Relaxed structures: SiSSe

A second layer was laid on a sheet of SiSSe, in different stackings. The atoms and the in-plane lattice relaxed, and the threefold axis kept the layers from sliding.

A sheet of SiSSe, relaxed in PBE+D3(BJ) (VASP):
3
Lattice="3.3741 0 0 -1.687 2.922 0 0 0 15.7589" pbc="T T F"
Se 0 0 6.496
Si 1.687 0.974 7.955
S 0 1.948 9.257

A sheet of SiSSe, two layers, parallel, Se over S, relaxed in PBE+D3(BJ) (VASP):
6
Lattice="3.3703 0 0 -1.6851 2.9188 0 0 0 22.2186" pbc="T T F"
Se 1.685 0.973 6.479
Si 0 1.946 7.938
S 0 0 9.24
Se 0 0 12.977
Si 1.685 0.973 14.437
S 0 1.946 15.74

A sheet of SiSSe, two layers, parallel, Se over Se, relaxed in PBE+D3(BJ) (VASP):
6
Lattice="3.3726 0 0 -1.6863 2.9207 0 0 0 21.5186" pbc="T T F"
Se 1.686 0.974 6.43
Si 0 1.947 7.889
S 0 0 9.189
Se 1.686 0.974 12.329
Si 0 1.947 13.786
S 0 0 15.089

A sheet of SiSSe, two layers, turned 180°, Se over Se, relaxed in PBE+D3(BJ) (VASP):
6
Lattice="3.3728 0 0 -1.6864 2.9209 0 0 0 21.5186" pbc="T T F"
Se 1.686 0.974 6.429
Si 0 1.947 7.888
S 0 0 9.189
Se 1.686 0.974 12.33
Si 0 0 13.788
S 0 1.947 15.089

A sheet of SiSSe, two layers, turned 180°, Se over Si, relaxed in PBE+D3(BJ) (VASP):
6
Lattice="3.3721 0 0 -1.6861 2.9204 0 0 0 21.5186" pbc="T T F"
Se 1.686 0.973 6.41
Si 0 1.947 7.868
S 0 0 9.168
Se 0 1.947 12.349
Si 1.686 0.973 13.807
S 0 0 15.11
